Relaxed structures: Ti3Ru

Biaxial strain was applied to Ti3Ru in the (001) plane. Positive strain is tensile. Indices refer to the conventional cell of the ordered crystal (Immm). On the cubic axes of the simpler crystal in which Ti and Ru aren't told apart, (001) is of the type {110}. The atoms and the rest of the lattice relaxed, so that the only stress is the imposed one.

Ti3Ru (Immm), -2% biaxial strain in the (001) plane, relaxed in r2SCAN:
{"group": "Immm", "cell": {"a": 3.037, "b": 4.395, "c": 9.158}, "sites": [["Ru", "2c", 0, 0, 0.5], ["Ti", "2a", 0, 0, 0], ["Ti", "4j", 0, 0.5, 0.2289]]}

Ti3Ru (Immm), -2% biaxial strain in the (001) plane, relaxed in PBEsol:
{"group": "Immm", "cell": {"a": 3.003, "b": 4.358, "c": 9.078}, "sites": [["Ru", "2c", 0, 0, 0.5], ["Ti", "2a", 0, 0, 0], ["Ti", "4j", 0, 0.5, 0.2317]]}

Ti3Ru (Immm), -2% biaxial strain in the (001) plane, relaxed in HSE06:
{"group": "Immm", "cell": {"a": 3.026, "b": 4.386, "c": 9.155}, "sites": [["Ru", "2c", 0, 0, 0.5], ["Ti", "2a", 0, 0, 0], ["Ti", "4j", 0, 0.5, 0.2265]]}

Ti3Ru (Immm), -1% biaxial strain in the (001) plane, relaxed in r2SCAN:
{"group": "Immm", "cell": {"a": 3.068, "b": 4.44, "c": 9.09}, "sites": [["Ru", "2c", 0, 0, 0.5], ["Ti", "2a", 0, 0, 0], ["Ti", "4j", 0, 0.5, 0.2284]]}

Ti3Ru (Immm), -1% biaxial strain in the (001) plane, relaxed in PBEsol:
{"group": "Immm", "cell": {"a": 3.033, "b": 4.402, "c": 9.005}, "sites": [["Ru", "2c", 0, 0, 0.5], ["Ti", "2a", 0, 0, 0], ["Ti", "4j", 0, 0.5, 0.2311]]}

Ti3Ru (Immm), -1% biaxial strain in the (001) plane, relaxed in HSE06:
{"group": "Immm", "cell": {"a": 3.057, "b": 4.431, "c": 9.09}, "sites": [["Ru", "2c", 0, 0, 0.5], ["Ti", "2a", 0, 0, 0], ["Ti", "4j", 0, 0.5, 0.226]]}

Ti3Ru (Immm), +1% biaxial strain in the (001) plane, relaxed in r2SCAN:
{"group": "Immm", "cell": {"a": 3.13, "b": 4.529, "c": 8.954}, "sites": [["Ru", "2c", 0, 0, 0.5], ["Ti", "2a", 0, 0, 0], ["Ti", "4j", 0, 0.5, 0.2275]]}

Ti3Ru (Immm), +1% biaxial strain in the (001) plane, relaxed in PBEsol:
{"group": "Immm", "cell": {"a": 3.095, "b": 4.491, "c": 8.867}, "sites": [["Ru", "2c", 0, 0, 0.5], ["Ti", "2a", 0, 0, 0], ["Ti", "4j", 0, 0.5, 0.2301]]}

Ti3Ru (Immm), +1% biaxial strain in the (001) plane, relaxed in HSE06:
{"group": "Immm", "cell": {"a": 3.119, "b": 4.521, "c": 8.959}, "sites": [["Ru", "2c", 0, 0, 0.5], ["Ti", "2a", 0, 0, 0], ["Ti", "4j", 0, 0.5, 0.2253]]}

Ti3Ru (Immm), +2% biaxial strain in the (001) plane, relaxed in r2SCAN:
{"group": "Immm", "cell": {"a": 3.161, "b": 4.574, "c": 8.886}, "sites": [["Ru", "2c", 0, 0, 0.5], ["Ti", "2a", 0, 0, 0], ["Ti", "4j", 0, 0.5, 0.227]]}

Ti3Ru (Immm), +2% biaxial strain in the (001) plane, relaxed in PBEsol:
{"group": "Immm", "cell": {"a": 3.125, "b": 4.536, "c": 8.799}, "sites": [["Ru", "2c", 0, 0, 0.5], ["Ti", "2a", 0, 0, 0], ["Ti", "4j", 0, 0.5, 0.2295]]}

Ti3Ru (Immm), +2% biaxial strain in the (001) plane, relaxed in HSE06:
{"group": "Immm", "cell": {"a": 3.15, "b": 4.565, "c": 8.892}, "sites": [["Ru", "2c", 0, 0, 0.5], ["Ti", "2a", 0, 0, 0], ["Ti", "4j", 0, 0.5, 0.2249]]}

Ti3Ru (Immm), +2% biaxial strain in the (001) plane, other dimensions held, relaxed in r2SCAN:
{"group": "Immm", "cell": {"a": 3.161, "b": 4.574, "c": 9.023}, "sites": [["Ru", "2c", 0, 0, 0.5], ["Ti", "2a", 0, 0, 0], ["Ti", "4j", 0, 0.5, 0.2262]]}

Ti3Ru (Immm), +2% biaxial strain in the (001) plane, other dimensions held, relaxed in PBEsol:
{"group": "Immm", "cell": {"a": 3.125, "b": 4.536, "c": 8.934}, "sites": [["Ru", "2c", 0, 0, 0.5], ["Ti", "2a", 0, 0, 0], ["Ti", "4j", 0, 0.5, 0.2287]]}

Ti3Ru (Immm), +2% biaxial strain in the (001) plane, other dimensions held, relaxed in HSE06:
{"group": "Immm", "cell": {"a": 3.15, "b": 4.565, "c": 9.026}, "sites": [["Ru", "2c", 0, 0, 0.5], ["Ti", "2a", 0, 0, 0], ["Ti", "4j", 0, 0.5, 0.2241]]}
